Crystal record: Zr4Pd4Li3Ag (Imm2)

This crystal was modelled from ZrPdAg (I4mm) by replacing 75% of the Ag by Li in an ordered pattern.

The DFT code relaxed the cell in r2SCAN, with the DFT code's soft PAW datasets, plane waves to 500 eV, Gaussian smearing of 0.1 eV. A copy was also relaxed with the hybrid HSE06, PBEsol and the machine-learned potential PET-OMat-S.

Computing times, on virtual CPUs of a shared AMD EPYC server
Method | k-points | One run
r2SCAN | 7×7×7 | 3 min on 1 CPU
PBEsol | 7×7×7 | 1.7 min on 1 CPU
r2SCAN+SOC | 7×7×7 | 2.3 min on 4 CPUs
HSE06 | 7×7×7 | 74 s on 12 CPUs
PET-OMat-S | n/a | under 1 s on 1 CPU
One run is the wall time to compute the 12-atom cell from scratch, at fixed geometry with those k-points, plus any analysis of its bands, orbitals and charges, which differs between methods.

HSE06 tends to make a metal's bands too wide and its moments too large, so a GGA is often nearer to measurement. The density of states is a broadened average over interpolated bands, and can be 20% or more from the value at the Fermi level itself.

The crystal is orthorhombic (Imm2). Its primitive cell in POSCAR format:
Zr4Pd4Li3Ag
1.0
3.4653 3.4653 0
1.7354 -5.2006 -4.3424
-1.7354 5.2006 -4.3424
Zr Pd Li Ag
4 4 3 1
Direct
0.0006 0.0001 0.9989
0.25 0.7558 0.2558
0.4994 0.4989 0.5001
0.75 0.2551 0.7551
0.508 0.1616 0.1457
0.75 0.8999 0.3999
0.992 0.6457 0.6616
0.25 0.4232 0.9232
0.75 0.5674 0.0674
0.9973 0.3102 0.3157
0.5027 0.8157 0.8102
0.25 0.0792 0.5792

Property | Method and value
Formation energy (eV/atom) | r2SCAN gives −0.360, HSE06 gives −0.434, PBEsol gives −0.354, PET-OMat-S gives −0.372
Volume per atom (Å³) | r2SCAN gives 17.40, HSE06 gives 17.32, PBEsol gives 16.91, PET-OMat-S gives 17.60
Bulk modulus (GPa) | PET-OMat-S gives 89
Density of states within 0.4 eV of E_F (states/eV per atom) | r2SCAN gives 0.54, HSE06 gives 0.39, PBEsol gives 0.63

It has no band gap in r2SCAN. It has none in HSE06 either.

At 0 K, r2SCAN finds it unstable, with imaginary vibration at the zone centre (down to 39i cm⁻¹).